Relaxed structures: Au2AgIn2

Films of Au2AgIn2 were cut with (010) or (100) faces. Each has the bulk's composition, and bare surfaces. Indices refer to the conventional cell of the ordered crystal (Pmmn). On the tetragonal axes of the simpler crystal in which Ag and In aren't told apart, (010) is of the type {100} and (100) is of the type {100}. The in-plane lattice was held at the bulk's, and all atoms relaxed.

The (010) surface of Au2AgIn2 (Pmmn), 9.3 Å film, relaxed in PBEsol:
20
Lattice="9.6863 0 0 0 4.5899 0 0 0 19.9603" pbc="T T F"
In 4.942 2.295 6.297
Au 6.561 0 6.422
In 8.148 2.295 6.386
Au 9.564 0 6.801
Ag 1.5 2.295 6.755
In 1.856 0 8.701
Au 3.5 2.295 8.651
In 5.039 0 8.758
Ag 7.835 0 9.048
Au 9.45 2.295 9.005
Ag 1.851 2.295 10.912
Au 0.236 0 10.955
In 4.648 2.295 11.203
Au 6.186 0 11.309
In 7.83 2.295 11.259
Ag 8.186 0 13.206
Au 0.122 2.295 13.159
Au 3.125 2.295 13.538
In 1.538 0 13.575
In 4.745 0 13.663

The (010) surface of Au2AgIn2 (Pmmn), 9.3 Å film, relaxed in r2SCAN:
20
Lattice="9.7444 0 0 0 4.627 0 0 0 19.9603" pbc="T T F"
In 4.953 2.314 6.245
Au 6.569 0 6.399
In 8.175 2.314 6.366
Au 9.611 0 6.731
Ag 1.493 2.314 6.732
In 1.865 0 8.642
Au 3.53 2.314 8.634
In 5.056 0 8.756
Ag 7.874 0 9.043
Au 9.463 2.314 9.02
Au 0.281 0 10.941
Ag 1.871 2.314 10.917
In 4.688 2.314 11.204
Au 6.214 0 11.326
In 7.879 2.314 11.318
Ag 8.251 0 13.228
Au 0.134 2.314 13.229
In 1.57 0 13.595
Au 3.176 2.314 13.562
In 4.791 0 13.715

The (100) surface of Au2AgIn2 (Pmmn), 9.2 Å film, relaxed in PBEsol:
20
Lattice="4.6389 0 0 0 9.6863 0 0 0 19.8847" pbc="T T F"
In 2.319 4.74 6.371
Au 0 0.131 6.505
Au 0 3.235 6.549
In 2.319 8.208 6.457
Ag 2.319 1.692 6.588
Au 2.319 6.374 8.719
Ag 0 7.972 8.661
In 0 4.938 8.775
Au 2.319 0.054 8.906
In 0 1.727 8.85
In 2.319 7.96 11.034
Au 0 9.633 10.979
In 2.319 4.749 11.11
Ag 2.319 1.714 11.223
Au 0 3.313 11.166
Au 2.319 6.451 13.335
Ag 0 7.994 13.297
In 0 1.478 13.427
Au 2.319 9.555 13.38
In 0 4.946 13.514
